Crystal record: Hf2TiIr9 (P-3m1)

This crystal was derived from TiIr3 (Pm-3m) by replacing 66.7% of the Ti by Hf in an ordered pattern.

r2SCAN: meta-GGA DFT (VASP), gave the structure
PBEsol: plane-wave DFT (VASP), relaxed for itself

Computing times, on virtual CPUs of a shared AMD EPYC server
Method | k-points | One run
r2SCAN (VASP) | 7×7×5 | 5 min on 2 CPUs
PBEsol (VASP) | 7×7×5 | 5.2 min on 1 CPU
rSCAN (VASP) | 7×7×5 | 5.7 min on 2 CPUs
One run is the wall time to compute the 12-atom cell from scratch, at fixed geometry with those k-points, plus any analysis of its bands, orbitals and charges, which differs between methods.

The thermal expansion is from quasi-harmonic theory to first order, for the perfect crystal. Against 74 measured crystals, r2SCAN's mean coefficient was typically 10% off, and one time in ten 30% or more. PBEsol's was no worse, at 9% and 21%. The phonons were computed in supercells, with k-meshes of their own and a smearing of 0.3 eV. The learned potential's expansion is only a rough guide: typically 10% off PBEsol's, and at times a third or more. A metal's electrons add a small part, which the learned potential leaves out. The heat capacity is that of harmonic phonons and any free electrons at the static lattice, with the work of expansion. Against 65 measured crystals, the heat capacity in r2SCAN or PBEsol was typically 1.5% off, and one time in ten 5% or more.

The crystal is trigonal (P-3m1). Its primitive cell in POSCAR format:
Hf2TiIr9
1.0
3.916 0 3.916
0 3.916 3.916
-3.9138 -3.9138 3.9138
Hf Ti Ir
2 1 9
Direct
0 0 0.0031
0.3333 0.3333 0.3302
0.6667 0.6667 0.6667
0.9962 0.5019 0.9953
0.3372 0.8314 0.338
0.6667 0.1667 0.6667
0.5019 0.9962 0.9953
0.8314 0.3372 0.338
0.1667 0.6667 0.6667
0.1667 0.1667 0.6667
0.5019 0.5019 0.9953
0.8314 0.8314 0.338

At 0 K, r2SCAN finds no imaginary vibration at the zone centre. Its r2SCAN energy of mixing from TiIr3 and HfIr3 in the Pm-3m structure is +9 meV/atom.

Formation energy (eV/atom): r2SCAN gives −0.848, PBEsol gives −0.778
Volume per atom (Å³): r2SCAN gives 15.00, PBEsol gives 14.75
Mean linear thermal expansion coefficient at 300 K (10⁻⁶/K): r2SCAN gives 6.69, PBEsol gives 6.54
Heat capacity at constant pressure at 300 K (J/(K·mol of atoms)): r2SCAN gives 24.7, PBEsol gives 24.7

It has no band gap in r2SCAN, and the states at the Fermi level are mainly Ir d.